Relaxed structures: V3CP

Biaxial strain was applied to V3CP in the (001) plane. Positive strain is tensile. The atoms and the rest of the lattice relaxed, so that the only stress is the imposed one.

V3CP (Cmcm), relaxed in r2SCAN (VASP):
{"group": "Cmcm", "cell": {"a": 3.111, "b": 9.626, "c": 7.485}, "sites": [["C", "4a", 0, 0, 0], ["P", "4c", 0, 0.2542, 0.75], ["V", "4c", 0, 0.0639, 0.25], ["V", "8f", 0, 0.3647, 0.0552]]}

V3CP (Cmcm), relaxed in PBEsol (GPAW):
{"group": "Cmcm", "cell": {"a": 3.095, "b": 9.573, "c": 7.477}, "sites": [["C", "4a", 0, 0, 0], ["P", "4c", 0, 0.2522, 0.75], ["V", "4c", 0, 0.0648, 0.25], ["V", "8f", 0, 0.3651, 0.054]]}

V3CP (Cmcm), -1% biaxial strain in the (001) plane, relaxed in r2SCAN (VASP):
{"group": "Cmcm", "cell": {"a": 3.08, "b": 9.532, "c": 7.544}, "sites": [["C", "4a", 0, 0, 0], ["P", "4c", 0, 0.2539, 0.75], ["V", "4c", 0, 0.0616, 0.25], ["V", "8f", 0, 0.3638, 0.0546]]}

V3CP (Cmcm), -1% biaxial strain in the (001) plane, relaxed in PBEsol (GPAW):
{"group": "Cmcm", "cell": {"a": 3.064, "b": 9.477, "c": 7.54}, "sites": [["C", "4a", 0, 0, 0], ["P", "4c", 0, 0.2521, 0.75], ["V", "4c", 0, 0.0619, 0.25], ["V", "8f", 0, 0.3642, 0.0533]]}

V3CP (Cmcm), -0.5% biaxial strain in the (001) plane, relaxed in r2SCAN (VASP):
{"group": "Cmcm", "cell": {"a": 3.095, "b": 9.58, "c": 7.514}, "sites": [["C", "4a", 0, 0, 0], ["P", "4c", 0, 0.2541, 0.75], ["V", "4c", 0, 0.0627, 0.25], ["V", "8f", 0, 0.3642, 0.0549]]}

V3CP (Cmcm), -0.5% biaxial strain in the (001) plane, relaxed in PBEsol (GPAW):
{"group": "Cmcm", "cell": {"a": 3.079, "b": 9.524, "c": 7.508}, "sites": [["C", "4a", 0, 0, 0], ["P", "4c", 0, 0.2522, 0.25], ["V", "4c", 0, 0.0633, 0.75], ["V", "8f", 0, 0.3647, 0.5536]]}

V3CP (Cmcm), +0.5% biaxial strain in the (001) plane, relaxed in r2SCAN (VASP):
{"group": "Cmcm", "cell": {"a": 3.126, "b": 9.676, "c": 7.455}, "sites": [["C", "4a", 0, 0, 0], ["P", "4c", 0, 0.2543, 0.75], ["V", "4c", 0, 0.0654, 0.25], ["V", "8f", 0, 0.3652, 0.0556]]}

V3CP (Cmcm), +0.5% biaxial strain in the (001) plane, relaxed in PBEsol (GPAW):
{"group": "Cmcm", "cell": {"a": 3.11, "b": 9.62, "c": 7.446}, "sites": [["C", "4a", 0, 0, 0], ["P", "4c", 0, 0.2522, 0.75], ["V", "4c", 0, 0.0664, 0.25], ["V", "8f", 0, 0.3657, 0.0543]]}

V3CP (Cmcm), +1% biaxial strain in the (001) plane, relaxed in r2SCAN (VASP):
{"group": "Cmcm", "cell": {"a": 3.142, "b": 9.724, "c": 7.425}, "sites": [["C", "4a", 0, 0, 0], ["P", "4c", 0, 0.2543, 0.25], ["V", "4c", 0, 0.0668, 0.75], ["V", "8f", 0, 0.3658, 0.556]]}

V3CP (Cmcm), +1% biaxial strain in the (001) plane, relaxed in PBEsol (GPAW):
{"group": "Cmcm", "cell": {"a": 3.126, "b": 9.668, "c": 7.414}, "sites": [["C", "4a", 0, 0, 0], ["P", "4c", 0, 0.2522, 0.75], ["V", "4c", 0, 0.068, 0.25], ["V", "8f", 0, 0.3662, 0.0546]]}

V3CP (Cmcm), +1% biaxial strain in the (001) plane, other dimensions held, relaxed in r2SCAN (VASP):
{"group": "Cmcm", "cell": {"a": 3.142, "b": 9.724, "c": 7.485}, "sites": [["C", "4a", 0, 0, 0], ["P", "4c", 0, 0.2545, 0.25], ["V", "4c", 0, 0.0654, 0.75], ["V", "8f", 0, 0.3656, 0.5557]]}

V3CP (Cmcm), +1% biaxial strain in the (001) plane, other dimensions held, relaxed in PBEsol (GPAW):
{"group": "Cmcm", "cell": {"a": 3.126, "b": 9.668, "c": 7.477}, "sites": [["C", "4a", 0, 0, 0], ["P", "4c", 0, 0.2525, 0.75], ["V", "4c", 0, 0.0664, 0.25], ["V", "8f", 0, 0.366, 0.0544]]}
